Crystal record: In2B3P4Sb (Cm)

In2B3P4Sb was built from In2Al3P4Sb (Cm; itself made from AlP by substitution) by replacing Al by B.

r2SCAN: meta-GGA DFT (VASP), gave the structure
HSE06: hybrid DFT (VASP), at the r2SCAN geometry
PBEsol: plane-wave DFT (VASP), relaxed for itself
PET-MAD-S 1.6: machine-learned potential, relaxed for itself

Computing times, on virtual CPUs of a shared Intel Xeon server
Method | k-points | One run
r2SCAN (VASP) | 7×7×7 | not given
r2SCAN (GPAW) | 7×7×7 | 11 min on 8 CPUs
PBEsol (VASP) | 7×7×7 | not given
HSE06 (VASP) | 4×4×4 | not given
PET-MAD-S 1.6 | n/a | under 1 s on 1 CPU
One run is the wall time to compute the 10-atom cell from scratch, at fixed geometry with those k-points, plus any analysis of its bands, orbitals and charges, which differs between methods. Semilocal runs correct the energies, forces and stresses of HSE06 (VASP) for a coarse k-mesh, and a single run's time leaves them out.

Spin-orbit coupling is left out of the properties listed below, though the crystal holds Sb. The formation energy's elemental references include orthorhombic P. The HSE06 k-mesh is coarse, which can put its gap about 0.05 eV off. The density of states is a broadened average over interpolated bands, and can be 20% or more from the value at the Fermi level itself.

The crystal is monoclinic (Cm). Its primitive cell in extended XYZ format, in Å:
10
Lattice="0 -3.6349 0 -5.881 1.8174 -0.106 -1.7413 1.8174 -8.2706" pbc="T T T"
B -7.607 0 -8.361
B -4.983 1.817 -6.932
B -2.575 -1.817 -1.164
P -5.571 0 -7.892
P -3.003 1.817 -6.709
P -5.74 1.817 -5.114
P -0.602 -1.817 -0.923
In -2.319 0 -5.17
In -5.528 0 -3.402
Sb -2.959 0 -2.445

Property | Method and value
Band gap (eV) | r2SCAN gives 0.14, HSE06 gives 0.54, PBEsol gives 0.00
Formation energy (eV/atom) | r2SCAN gives −0.021, PBEsol gives 0.039, PET-MAD-S 1.6 gives −0.031
Volume per atom (Å³) | r2SCAN gives 17.61, PBEsol gives 17.26, PET-MAD-S 1.6 gives 17.57
Bulk modulus (GPa) | PET-MAD-S 1.6 gives 98
Density of states at E_F (states/eV per atom) | PBEsol gives 0.09

At 0 K, PET-MAD-S 1.6 finds no imaginary vibration in a supercell of 40 atoms.